Relaxed structures: Ta4S3Se5

Biaxial strain was applied to Ta4S3Se5 in the (001) plane. Positive strain is tensile. Indices refer to the conventional cell of the ordered crystal (Pm). On the hexagonal axes of the simpler crystal in which S and Se aren't told apart, (001) is of the type {0001}. The atoms and the rest of the lattice relaxed, so that the only stress is the imposed one.

Ta4S3Se5 (Pm), -1% biaxial strain in the (001) plane, relaxed in PBE+D3(BJ) (GPAW):
{"group": "Pm", "cell": {"a": 5.793, "b": 3.342, "c": 12.557, "beta": 90.59}, "sites": [["S", "1a", 0.1585, 0, 0.8696], ["S", "1a", 0.8435, 0, 0.3773], ["S", "1b", 0.6546, 0.5, 0.6261], ["Se", "1a", 0.154, 0, 0.6115], ["Se", "1a", 0.8401, 0, 0.1145], ["Se", "1b", 0.341, 0.5, 0.1196], ["Se", "1b", 0.3469, 0.5, 0.3886], ["Se", "1b", 0.6613, 0.5, 0.887], ["Ta", "1a", 0.1686, 0, 0.2544], ["Ta", "1a", 0.8204, 0, 0.7481], ["Ta", "1b", 0.3262, 0.5, 0.749], ["Ta", "1b", 0.6848, 0.5, 0.2543]]}

Ta4S3Se5 (Pm), -0.5% biaxial strain in the (001) plane, relaxed in PBE+D3(BJ) (GPAW):
{"group": "Pm", "cell": {"a": 5.822, "b": 3.359, "c": 12.542, "beta": 90.55}, "sites": [["S", "1a", 0.1582, 0, 0.8691], ["S", "1a", 0.8429, 0, 0.3774], ["S", "1b", 0.655, 0.5, 0.6262], ["Se", "1a", 0.1543, 0, 0.6117], ["Se", "1a", 0.8401, 0, 0.1146], ["Se", "1b", 0.3414, 0.5, 0.1203], ["Se", "1b", 0.3468, 0.5, 0.3881], ["Se", "1b", 0.6612, 0.5, 0.8867], ["Ta", "1a", 0.1674, 0, 0.2546], ["Ta", "1a", 0.8201, 0, 0.748], ["Ta", "1b", 0.3266, 0.5, 0.7489], ["Ta", "1b", 0.686, 0.5, 0.2544]]}

Ta4S3Se5 (Pm), +0.5% biaxial strain in the (001) plane, relaxed in PBE+D3(BJ) (GPAW):
{"group": "Pm", "cell": {"a": 5.881, "b": 3.393, "c": 12.496, "beta": 90.49}, "sites": [["S", "1a", 0.1574, 0, 0.8683], ["S", "1a", 0.8423, 0, 0.377], ["S", "1b", 0.6554, 0.5, 0.6265], ["Se", "1a", 0.1546, 0, 0.6123], ["Se", "1a", 0.8404, 0, 0.1149], ["Se", "1b", 0.342, 0.5, 0.1211], ["Se", "1b", 0.3468, 0.5, 0.3875], ["Se", "1b", 0.6612, 0.5, 0.8865], ["Ta", "1a", 0.1667, 0, 0.2546], ["Ta", "1a", 0.8191, 0, 0.7479], ["Ta", "1b", 0.3275, 0.5, 0.7489], ["Ta", "1b", 0.6866, 0.5, 0.2545]]}

Ta4S3Se5 (Pm), +1% biaxial strain in the (001) plane, relaxed in PBE+D3(BJ) (GPAW):
{"group": "Pm", "cell": {"a": 5.91, "b": 3.41, "c": 12.481, "beta": 90.44}, "sites": [["S", "1a", 0.157, 0, 0.8678], ["S", "1a", 0.842, 0, 0.3771], ["S", "1b", 0.6556, 0.5, 0.6264], ["Se", "1a", 0.1547, 0, 0.6126], ["Se", "1a", 0.8404, 0, 0.1151], ["Se", "1b", 0.3423, 0.5, 0.1216], ["Se", "1b", 0.3467, 0.5, 0.3872], ["Se", "1b", 0.6613, 0.5, 0.8863], ["Ta", "1a", 0.166, 0, 0.2548], ["Ta", "1a", 0.8183, 0, 0.7477], ["Ta", "1b", 0.3283, 0.5, 0.7489], ["Ta", "1b", 0.6873, 0.5, 0.2546]]}

Ta4S3Se5 (Pm), +1% biaxial strain in the (001) plane, other dimensions held, relaxed in PBE+D3(BJ) (GPAW):
{"group": "Pm", "cell": {"a": 5.91, "b": 3.41, "c": 12.52, "beta": 90.53}, "sites": [["S", "1a", 0.1574, 0, 0.8675], ["S", "1a", 0.8425, 0, 0.3766], ["S", "1b", 0.6552, 0.5, 0.627], ["Se", "1a", 0.1543, 0, 0.6129], ["Se", "1a", 0.8401, 0, 0.1155], ["Se", "1b", 0.342, 0.5, 0.1218], ["Se", "1b", 0.3471, 0.5, 0.3868], ["Se", "1b", 0.6615, 0.5, 0.8859], ["Ta", "1a", 0.1663, 0, 0.2547], ["Ta", "1a", 0.8186, 0, 0.7478], ["Ta", "1b", 0.3279, 0.5, 0.7489], ["Ta", "1b", 0.6872, 0.5, 0.2546]]}
